Relaxed structures: La2Sc3

In La2Sc3, one Sc atom in 21 (next to 3 La and 9 Sc) was replaced by Zr or Lu. All runs used one cell of 35 atoms, in which the atoms and the lattice relaxed.

Zr substituting for Sc (next to 3 La and 9 Sc) in La2Sc3 (R-3m), 1 in 21, relaxed in r2SCAN:
{"group": "R3", "cell": {"a": 9.193, "c": 41.334}, "sites": [["La", "3a", 0, 0, 0.1158], ["La", "3a", 0, 0, 0.3118], ["La", "9b", 0.0474, 0.809, 0.7805], ["La", "9b", 0.0483, 0.8103, 0.9808], ["La", "9b", 0.1425, 0.4297, 0.1158], ["La", "9b", 0.143, 0.4268, 0.313], ["Sc", "3a", 0, 0, 0.5182], ["Sc", "3a", 0, 0, 0.7135], ["Sc", "9b", 0.0475, 0.8083, 0.1839], ["Sc", "9b", 0.0484, 0.8117, 0.3808], ["Sc", "9b", 0.0527, 0.806, 0.5782], ["Sc", "9b", 0.1395, 0.4209, 0.911], ["Sc", "9b", 0.1416, 0.4285, 0.7146], ["Sc", "9b", 0.1486, 0.435, 0.5178], ["Zr", "3a", 0, 0, 0.9116]]}

Zr substituting for Sc (next to 3 La and 9 Sc) in La2Sc3 (R-3m), 1 in 21, relaxed in PBEsol:
{"group": "R3", "cell": {"a": 9.006, "c": 40.486}, "sites": [["La", "3a", 0, 0, 0.6873], ["La", "3a", 0, 0, 0.8848], ["La", "9b", 0.0467, 0.2375, 0.5512], ["La", "9b", 0.0493, 0.2394, 0.3536], ["La", "9b", 0.1425, 0.7142, 0.8853], ["La", "9b", 0.1434, 0.7148, 0.6864], ["Sc", "3a", 0, 0, 0.2861], ["Sc", "3a", 0, 0, 0.4827], ["Sc", "9b", 0.0466, 0.2321, 0.1492], ["Sc", "9b", 0.0472, 0.2387, 0.9523], ["Sc", "9b", 0.0515, 0.2444, 0.7552], ["Sc", "9b", 0.1408, 0.7192, 0.0883], ["Sc", "9b", 0.1428, 0.715, 0.4831], ["Sc", "9b", 0.1435, 0.7142, 0.2858], ["Zr", "3a", 0, 0, 0.088]]}

Lu substituting for Sc (next to 3 La and 9 Sc) in La2Sc3 (R-3m), 1 in 21, relaxed in r2SCAN:
{"group": "R3", "cell": {"a": 9.218, "c": 41.467}, "sites": [["La", "3a", 0, 0, 0.1702], ["La", "3a", 0, 0, 0.9718], ["La", "9b", 0.0468, 0.2379, 0.6393], ["La", "9b", 0.0483, 0.2385, 0.8373], ["La", "9b", 0.142, 0.7147, 0.9711], ["La", "9b", 0.1433, 0.7143, 0.1709], ["Lu", "3a", 0, 0, 0.374], ["Sc", "3a", 0, 0, 0.5717], ["Sc", "3a", 0, 0, 0.7688], ["Sc", "9b", 0.0472, 0.238, 0.2379], ["Sc", "9b", 0.0473, 0.2366, 0.0412], ["Sc", "9b", 0.048, 0.2406, 0.4357], ["Sc", "9b", 0.1417, 0.7133, 0.7685], ["Sc", "9b", 0.1433, 0.7132, 0.3746], ["Sc", "9b", 0.1445, 0.716, 0.5713]]}

Lu substituting for Sc (next to 3 La and 9 Sc) in La2Sc3 (R-3m), 1 in 21, relaxed in PBEsol:
{"group": "R3", "cell": {"a": 9.029, "c": 40.617}, "sites": [["La", "3a", 0, 0, 0.1153], ["La", "3a", 0, 0, 0.3137], ["La", "9b", 0.0477, 0.8097, 0.7817], ["La", "9b", 0.0479, 0.8086, 0.9808], ["La", "9b", 0.1424, 0.4287, 0.3133], ["La", "9b", 0.1432, 0.4283, 0.1151], ["Lu", "3a", 0, 0, 0.9119], ["Sc", "3a", 0, 0, 0.5166], ["Sc", "3a", 0, 0, 0.7142], ["Sc", "9b", 0.0465, 0.8101, 0.5782], ["Sc", "9b", 0.0469, 0.8089, 0.1835], ["Sc", "9b", 0.0486, 0.8105, 0.3811], ["Sc", "9b", 0.1409, 0.4262, 0.5164], ["Sc", "9b", 0.1429, 0.4287, 0.7144], ["Sc", "9b", 0.1436, 0.4301, 0.9116]]}
